Relaxed structures: Co2Pt2Ni7

Films of Co2Pt2Ni7 were cut with (100) or (110) faces. Each has the bulk's composition, and bare surfaces. Indices refer to the conventional cell of the ordered crystal (C2/m). The in-plane lattice was held at the bulk's, and all atoms relaxed.

The (100) surface of Co2Pt2Ni7 (C2/m), 11.4 Å film, spin-polarized, relaxed in r2SCAN:
33
Lattice="9.2393 0 0 0 3.6071 0 0 0 24.0941" pbc="T T F"
Pt 1.451 0 6.51
Ni 3.231 1.804 7.014
Co 4.987 0 7.349
Ni 6.658 1.804 7.669
Ni 8.386 0 7.888
Ni 0.935 1.804 8.135
Ni 2.886 0 8.522
Ni 4.69 1.804 8.965
Co 6.366 0 9.337
Ni 8.061 1.804 9.592
Pt 0.597 0 9.932
Pt 2.544 1.804 10.309
Ni 4.342 0 10.682
Co 6.075 1.804 11.02
Ni 7.75 0 11.371
Ni 0.244 1.804 11.742
Ni 2.131 0 12.047
Ni 4.017 1.804 12.352
Ni 5.751 0 12.723
Co 7.426 1.804 13.075
Ni 9.158 0 13.412
Pt 1.717 1.804 13.785
Pt 3.664 0 14.162
Ni 5.44 1.804 14.502
Co 7.134 0 14.757
Ni 8.811 1.804 15.129
Ni 1.375 0 15.572
Ni 3.326 1.804 15.959
Ni 5.114 0 16.206
Ni 6.843 1.804 16.425
Co 8.513 0 16.745
Ni 1.031 1.804 17.08
Pt 2.811 0 17.584

The (100) surface of Co2Pt2Ni7 (C2/m), 11.4 Å film, spin-polarized, relaxed in PBEsol:
33
Lattice="9.1504 0 0 0 3.5738 0 0 0 24.0941" pbc="T T F"
Pt 1.477 0 6.533
Ni 3.223 1.787 7.024
Co 4.94 0 7.362
Ni 6.614 1.787 7.64
Ni 8.337 0 7.863
Ni 0.971 1.787 8.162
Ni 2.909 0 8.574
Ni 4.671 1.787 8.958
Co 6.325 0 9.275
Ni 7.985 1.787 9.581
Pt 0.601 0 9.933
Pt 2.541 1.787 10.321
Ni 4.339 0 10.685
Co 6.022 1.787 11.029
Ni 7.664 0 11.361
Ni 0.236 1.787 11.719
Ni 2.11 0 12.047
Ni 3.985 1.787 12.375
Ni 5.706 0 12.733
Co 7.348 1.787 13.065
Ni 9.031 0 13.409
Pt 1.68 1.787 13.773
Pt 3.619 0 14.161
Ni 5.386 1.787 14.513
Co 7.045 0 14.819
Ni 8.7 1.787 15.136
Ni 1.311 0 15.52
Ni 3.249 1.787 15.932
Ni 5.034 0 16.231
Ni 6.756 1.787 16.454
Co 8.431 0 16.732
Ni 0.997 1.787 17.07
Pt 2.743 0 17.561

The (110) surface of Co2Pt2Ni7 (C2/m), 9.7 Å film, spin-polarized, relaxed in r2SCAN:
33
Lattice="4.3537 0.0161 0 -2.0929 8.9423 0 0 0 22.4364" pbc="T T F"
Ni 2.285 7.041 6.592
Pt 3.641 0.684 7.025
Co 0.785 3.883 7.017
Ni 0.021 6.11 7.439
Ni 2.97 3.004 7.749
Ni -0.654 8.582 7.829
Ni 2.237 5.247 8.286
Ni 0.809 2.096 8.531
Pt 1.486 7.62 8.8
Co 0.06 4.355 9.188
Ni 2.949 1.232 9.413
Ni -0.653 6.639 9.76
Co 2.215 3.513 10.061
Pt 0.797 0.252 10.299
Ni 1.488 5.776 10.651
Ni 0.074 2.613 10.926
Ni 0.852 8.211 11.218
Ni -0.631 4.85 11.51
Ni 2.308 1.703 11.785
Pt -1.354 7.211 12.138
Co 1.582 3.966 12.375
Ni 0.095 0.825 12.676
Ni 0.848 6.247 13.024
Co -0.618 3.108 13.248
Pt 0.217 8.802 13.637
Ni 2.988 5.383 13.905
Ni 1.56 2.232 14.15
Ni 2.358 7.839 14.608
Ni 0.826 4.476 14.688
Ni 3.775 1.369 14.998
Co 3.011 3.596 15.42
Pt 0.155 6.795 15.411
Ni 1.511 0.439 15.844

The (110) surface of Co2Pt2Ni7 (C2/m), 9.7 Å film, spin-polarized, relaxed in PBEsol:
33
Lattice="4.3436 0 0 -2.121 8.8764 0 0 0 22.4364" pbc="T T F"
Ni 2.243 6.979 6.645
Co 0.768 3.85 7.042
Pt 3.666 0.642 7.075
Ni 0.005 6.058 7.45
Ni 2.972 2.974 7.741
Ni -0.645 8.503 7.858
Ni 2.226 5.185 8.301
Ni 0.824 2.081 8.542
Pt 1.459 7.54 8.851
Co 0.048 4.318 9.193
Ni 2.945 1.208 9.436
Ni -0.682 6.59 9.776
Co 2.22 3.467 10.057
Pt 0.803 0.247 10.293
Ni 1.468 5.699 10.659
Ni 0.076 2.598 10.92
Ni 0.819 8.14 11.218
Ni -0.66 4.806 11.517
Ni 2.292 1.705 11.778
Pt -1.387 7.157 12.143
Co 1.54 3.936 12.379
Ni 0.099 0.814 12.661
Ni 0.815 6.196 13.001
Co -0.631 3.086 13.244
Pt 0.18 8.741 13.586
Ni 2.936 5.323 13.895
Ni 1.534 2.219 14.136
Ni 2.284 7.778 14.579
Ni 0.787 4.43 14.695
Ni 3.755 1.346 14.986
Co 2.992 3.553 15.394
Pt 0.094 6.762 15.361
Ni 1.517 0.424 15.792
